Crystal record: PdAgF6 (R-3)

PdAgF6 was derived from PdCuF6 (R-3) by replacing Cu by Ag.

How was it computed?
Structure relaxed by PBEsol in our DFT code. Relaxed separately: the machine-learned potential SevenNet-0 and r2SCAN (our DFT code).

Computing times, on virtual CPUs of a shared Intel Xeon server
Method | k-points | One run
PBEsol (our DFT code) | 9×9×9 | 3.6 min on 1 CPU
r2SCAN (our DFT code) | 9×9×9 | 96 s on 1 CPU
SevenNet-0 | n/a | 1.1 s on 1 CPU
One run is the wall time to compute the 8-atom cell from scratch, at fixed geometry with those k-points, plus any analysis of its bands, orbitals and charges, which differs between methods.

The density of states is a broadened average over interpolated bands, and can be 20% or more from the value at the Fermi level itself.

Where are the atoms?
data_PdAgF6
_symmetry_space_group_name_H-M 'R-3'
_symmetry_Int_Tables_number 148
_cell_length_a 5.075
_cell_length_b 5.075
_cell_length_c 14.48
_cell_angle_alpha 90
_cell_angle_beta 90
_cell_angle_gamma 120
loop_
_atom_site_label
_atom_site_fract_x
_atom_site_fract_y
_atom_site_fract_z
F1 0.0287 0.3567 0.244
Ag1 0 0 0
Pd1 0 0 0.5

What does the calculation predict?
Formation energy (eV/atom): PBEsol gives −1.205, SevenNet-0 gives −1.191, r2SCAN gives −1.378
Volume per atom (Å³): PBEsol gives 13.45, SevenNet-0 gives 14.61, r2SCAN gives 13.24
Bulk modulus (GPa): SevenNet-0 gives 17
Density of states at E_F (states/eV per atom): PBEsol gives 1.25, r2SCAN gives 1.25
Highest phonon at Γ (cm⁻¹): PBEsol gives 563, SevenNet-0 gives 503, r2SCAN gives 569

It has no band gap in PBEsol, and the states at the Fermi level are mainly Ag d and F p. Local-orbital LDA in the program SIESTA disagrees on the volume per atom, giving 12.00 Å³. The hybrid HSE06 in our DFT code has no result, as its electronic state failed the program's own checks.

What has been measured?
A sample of this composition has been made, with a cell that fits P-1 (quoted by Mueller et al., 2001).

What is known of its stability?
At 0 K, PBEsol finds no imaginary vibration at the zone centre.